Relaxed structures: Ti2SeS

In Ti2SeS, every Ti atom was replaced by Co, Zr or Hf. Each began in the structure of Ti2SeS, and the atoms and the lattice relaxed within its symmetry.

Ti2SeS (P-3m1), relaxed in r2SCAN:
{"group": "P-3m1", "cell": {"a": 3.35, "c": 26.298}, "sites": [["S", "2d", "1/3", "2/3", 0.0599], ["S", "2d", "1/3", "2/3", 0.8201], ["Se", "2d", "1/3", "2/3", 0.3048], ["Se", "2d", "1/3", "2/3", 0.5651], ["Ti", "1a", 0, 0, 0], ["Ti", "1b", 0, 0, 0.5], ["Ti", "2c", 0, 0, 0.1194], ["Ti", "2c", 0, 0, 0.2388], ["Ti", "2c", 0, 0, 0.3698]]}

Ti2SeS (P-3m1), relaxed in PBEsol:
{"group": "P-3m1", "cell": {"a": 3.282, "c": 26.336}, "sites": [["S", "2d", "1/3", "2/3", 0.0599], ["S", "2d", "1/3", "2/3", 0.8202], ["Se", "2d", "1/3", "2/3", 0.3048], ["Se", "2d", "1/3", "2/3", 0.5651], ["Ti", "1a", 0, 0, 0], ["Ti", "1b", 0, 0, 0.5], ["Ti", "2c", 0, 0, 0.1195], ["Ti", "2c", 0, 0, 0.2388], ["Ti", "2c", 0, 0, 0.3698]]}

Ti2SeS (P-3m1), relaxed in r2SCAN+rVV10:
{"group": "P-3m1", "cell": {"a": 3.335, "c": 26.279}, "sites": [["S", "2d", "1/3", "2/3", 0.0599], ["S", "2d", "1/3", "2/3", 0.8201], ["Se", "2d", "1/3", "2/3", 0.3049], ["Se", "2d", "1/3", "2/3", 0.565], ["Ti", "1a", 0, 0, 0], ["Ti", "1b", 0, 0, 0.5], ["Ti", "2c", 0, 0, 0.1195], ["Ti", "2c", 0, 0, 0.2389], ["Ti", "2c", 0, 0, 0.3698]]}

Co2SeS (P-3m1), unstable to distortion according to a learned potential, relaxed in PBEsol:
{"group": "P-3m1", "cell": {"a": 3.408, "c": 20.541}, "sites": [["Co", "1a", 0, 0, 0], ["Co", "1b", 0, 0, 0.5], ["Co", "2c", 0, 0, 0.1196], ["Co", "2c", 0, 0, 0.239], ["Co", "2c", 0, 0, 0.3697], ["S", "2d", "1/3", "2/3", 0.0602], ["S", "2d", "1/3", "2/3", 0.8198], ["Se", "2d", "1/3", "2/3", 0.3049], ["Se", "2d", "1/3", "2/3", 0.5651]]}

Co2SeS (P-3m1), unstable to distortion according to a learned potential, relaxed in r2SCAN+rVV10:
{"group": "P-3m1", "cell": {"a": 3.398, "c": 21.175}, "sites": [["Co", "1a", 0, 0, 0], ["Co", "1b", 0, 0, 0.5], ["Co", "2c", 0, 0, 0.1194], ["Co", "2c", 0, 0, 0.239], ["Co", "2c", 0, 0, 0.3697], ["S", "2d", "1/3", "2/3", 0.06], ["S", "2d", "1/3", "2/3", 0.8202], ["Se", "2d", "1/3", "2/3", 0.3046], ["Se", "2d", "1/3", "2/3", 0.5651]]}

Zr2SeS (P-3m1), relaxed in PBEsol:
{"group": "P-3m1", "cell": {"a": 3.413, "c": 28.8}, "sites": [["S", "2d", "1/3", "2/3", 0.0602], ["S", "2d", "1/3", "2/3", 0.8194], ["Se", "2d", "1/3", "2/3", 0.3056], ["Se", "2d", "1/3", "2/3", 0.5648], ["Zr", "1a", 0, 0, 0], ["Zr", "1b", 0, 0, 0.5], ["Zr", "2c", 0, 0, 0.1204], ["Zr", "2c", 0, 0, 0.2404], ["Zr", "2c", 0, 0, 0.3704]]}

Zr2SeS (P-3m1), relaxed in r2SCAN+rVV10:
{"group": "P-3m1", "cell": {"a": 3.449, "c": 28.979}, "sites": [["S", "2d", "1/3", "2/3", 0.0603], ["S", "2d", "1/3", "2/3", 0.8193], ["Se", "2d", "1/3", "2/3", 0.3057], ["Se", "2d", "1/3", "2/3", 0.5647], ["Zr", "1a", 0, 0, 0], ["Zr", "1b", 0, 0, 0.5], ["Zr", "2c", 0, 0, 0.1206], ["Zr", "2c", 0, 0, 0.2407], ["Zr", "2c", 0, 0, 0.3706]]}

Hf2SeS (P-3m1), relaxed in PBEsol:
{"group": "P-3m1", "cell": {"a": 3.352, "c": 28.849}, "sites": [["Hf", "1a", 0, 0, 0], ["Hf", "1b", 0, 0, 0.5], ["Hf", "2c", 0, 0, 0.1202], ["Hf", "2c", 0, 0, 0.2399], ["Hf", "2c", 0, 0, 0.3702], ["S", "2d", "1/3", "2/3", 0.0601], ["S", "2d", "1/3", "2/3", 0.8199], ["Se", "2d", "1/3", "2/3", 0.3051], ["Se", "2d", "1/3", "2/3", 0.5649]]}

Hf2SeS (P-3m1), relaxed in r2SCAN+rVV10:
{"group": "P-3m1", "cell": {"a": 3.376, "c": 28.98}, "sites": [["Hf", "1a", 0, 0, 0], ["Hf", "1b", 0, 0, 0.5], ["Hf", "2c", 0, 0, 0.1204], ["Hf", "2c", 0, 0, 0.2402], ["Hf", "2c", 0, 0, 0.3704], ["S", "2d", "1/3", "2/3", 0.0601], ["S", "2d", "1/3", "2/3", 0.8197], ["Se", "2d", "1/3", "2/3", 0.3053], ["Se", "2d", "1/3", "2/3", 0.5648]]}

Hf2SeS (P-3m1), held on the lattice of Ti2SeS, relaxed in r2SCAN:
{"group": "P-3m1", "cell": {"a": 3.35, "c": 26.297}, "sites": [["Hf", "1a", 0, 0, 0], ["Hf", "1b", 0, 0, 0.5], ["Hf", "2c", 0, 0, 0.1198], ["Hf", "2c", 0, 0, 0.2397], ["Hf", "2c", 0, 0, 0.3701], ["S", "2d", "1/3", "2/3", 0.06], ["S", "2d", "1/3", "2/3", 0.8198], ["Se", "2d", "1/3", "2/3", 0.3052], ["Se", "2d", "1/3", "2/3", 0.5649]]}

Hf2SeS (P-3m1), held on the lattice of Ti2SeS, relaxed in PBEsol:
{"group": "P-3m1", "cell": {"a": 3.282, "c": 26.335}, "sites": [["Hf", "1a", 0, 0, 0], ["Hf", "1b", 0, 0, 0.5], ["Hf", "2c", 0, 0, 0.1201], ["Hf", "2c", 0, 0, 0.24], ["Hf", "2c", 0, 0, 0.3702], ["S", "2d", "1/3", "2/3", 0.0601], ["S", "2d", "1/3", "2/3", 0.8196], ["Se", "2d", "1/3", "2/3", 0.3054], ["Se", "2d", "1/3", "2/3", 0.5649]]}

Hf2SeS (P-3m1), held on the lattice of Ti2SeS, relaxed in r2SCAN+rVV10:
{"group": "P-3m1", "cell": {"a": 3.335, "c": 26.278}, "sites": [["Hf", "1a", 0, 0, 0], ["Hf", "1b", 0, 0, 0.5], ["Hf", "2c", 0, 0, 0.1199], ["Hf", "2c", 0, 0, 0.2399], ["Hf", "2c", 0, 0, 0.3702], ["S", "2d", "1/3", "2/3", 0.06], ["S", "2d", "1/3", "2/3", 0.8197], ["Se", "2d", "1/3", "2/3", 0.3053], ["Se", "2d", "1/3", "2/3", 0.5649]]}
